Relaxed structures: CaCu6Ge2

In CaCu6Ge2, a fraction x of the Cu atoms was replaced by Zn. Every composition used one cell of 18 atoms with 12 of these sites, and the atoms and the lattice relaxed.

CaCu6Ge2 (P4/mmm), relaxed in PBEsol:
{"group": "P4/mmm", "cell": {"a": 4.074, "c": 7.859}, "sites": [["Ca", "1a", 0, 0, 0], ["Cu", "1b", 0, 0, 0.5], ["Cu", "1d", 0.5, 0.5, 0.5], ["Cu", "4i", 0, 0.5, 0.321], ["Ge", "2h", 0.5, 0.5, 0.1588]]}

CaCu6Ge2 (P4/mmm), relaxed in HSE06:
{"group": "P4/mmm", "cell": {"a": 4.165, "c": 7.895}, "sites": [["Ca", "1a", 0, 0, 0], ["Cu", "1b", 0, 0, 0.5], ["Cu", "1d", 0.5, 0.5, 0.5], ["Cu", "4i", 0, 0.5, 0.3191], ["Ge", "2h", 0.5, 0.5, 0.1582]]}

Ca2ZnCu11Ge4 (I4/mmm), relaxed in PBEsol:
{"group": "I4/mmm", "cell": {"a": 5.79, "c": 15.682}, "sites": [["Ca", "4e", 0, 0, 0.2489], ["Cu", "2b", 0, 0, 0.5], ["Cu", "4c", 0, 0.5, 0], ["Cu", "16m", 0.2459, 0.2459, 0.4097], ["Ge", "8g", 0, 0.5, 0.1703], ["Zn", "2a", 0, 0, 0]]}

Ca2ZnCu11Ge4 (I4/mmm), relaxed in HSE06:
{"group": "I4/mmm", "cell": {"a": 5.904, "c": 15.818}, "sites": [["Ca", "4e", 0, 0, 0.2491], ["Cu", "2b", 0, 0, 0.5], ["Cu", "4c", 0, 0.5, 0], ["Cu", "16m", 0.2462, 0.2462, 0.4087], ["Ge", "8g", 0, 0.5, 0.1709], ["Zn", "2a", 0, 0, 0]]}

Ca2Zn7Cu5Ge4 (Fmm2), relaxed in PBEsol:
{"group": "Fmm2", "cell": {"a": 7.92, "b": 7.967, "c": 17.777}, "sites": [["Ca", "8c", 0, 0.2473, 0.7484], ["Cu", "4a", 0, 0, 0.0961], ["Cu", "8c", 0, 0.2424, 0.0007], ["Cu", "8d", 0.24, 0, 0.0013], ["Ge", "8d", 0.246, 0, 0.1768], ["Ge", "8d", 0.2464, 0, 0.3202], ["Zn", "4a", 0, 0, 0.4151], ["Zn", "4a", 0, 0, 0.587], ["Zn", "4a", 0, 0, 0.9068], ["Zn", "8b", 0.25, 0.25, 0.0901], ["Zn", "8b", 0.25, 0.25, 0.4099]]}

Ca2Zn7Cu5Ge4 (Fmm2), relaxed in HSE06:
{"group": "Fmm2", "cell": {"a": 8.166, "b": 8.182, "c": 17.609}, "sites": [["Ca", "8c", 0, 0.2482, 0.7482], ["Cu", "4a", 0, 0, 0.0983], ["Cu", "8c", 0, 0.2442, 0.0005], ["Cu", "8d", 0.2401, 0, 0.0018], ["Ge", "8d", 0.2462, 0, 0.1762], ["Ge", "8d", 0.2477, 0, 0.3205], ["Zn", "4a", 0, 0, 0.4117], ["Zn", "4a", 0, 0, 0.5899], ["Zn", "4a", 0, 0, 0.9058], ["Zn", "8b", 0.25, 0.25, 0.092], ["Zn", "8b", 0.25, 0.25, 0.408]]}

Ca2Zn11CuGe4 (I4/mmm), relaxed in PBEsol:
{"group": "I4/mmm", "cell": {"a": 5.668, "c": 18.319}, "sites": [["Ca", "4e", 0, 0, 0.2482], ["Cu", "2b", 0, 0, 0.5], ["Ge", "8g", 0, 0.5, 0.1802], ["Zn", "2a", 0, 0, 0], ["Zn", "4c", 0, 0.5, 0], ["Zn", "16m", 0.2441, 0.2441, 0.4049]]}

Ca2Zn11CuGe4 (I4/mmm), relaxed in HSE06:
{"group": "I4/mmm", "cell": {"a": 5.779, "c": 18.608}, "sites": [["Ca", "4e", 0, 0, 0.2481], ["Cu", "2b", 0, 0, 0.5], ["Ge", "8g", 0, 0.5, 0.1805], ["Zn", "2a", 0, 0, 0], ["Zn", "4c", 0, 0.5, 0], ["Zn", "16m", 0.2439, 0.2439, 0.4034]]}

CaZn6Ge2 (P4/mmm), relaxed in r2SCAN:
{"group": "P4/mmm", "cell": {"a": 4.041, "c": 9.33}, "sites": [["Ca", "1a", 0, 0, 0], ["Ge", "2h", 0.5, 0.5, 0.139], ["Zn", "1b", 0, 0, 0.5], ["Zn", "1d", 0.5, 0.5, 0.5], ["Zn", "4i", 0, 0.5, 0.307]]}

CaZn6Ge2 (P4/mmm), relaxed in PBEsol:
{"group": "P4/mmm", "cell": {"a": 4.017, "c": 9.275}, "sites": [["Ca", "1a", 0, 0, 0], ["Ge", "2h", 0.5, 0.5, 0.1381], ["Zn", "1b", 0, 0, 0.5], ["Zn", "1d", 0.5, 0.5, 0.5], ["Zn", "4i", 0, 0.5, 0.3067]]}

CaZn6Ge2 (P4/mmm), relaxed in HSE06:
{"group": "P4/mmm", "cell": {"a": 4.092, "c": 9.451}, "sites": [["Ca", "1a", 0, 0, 0], ["Ge", "2h", 0.5, 0.5, 0.1372], ["Zn", "1b", 0, 0, 0.5], ["Zn", "1d", 0.5, 0.5, 0.5], ["Zn", "4i", 0, 0.5, 0.3033]]}
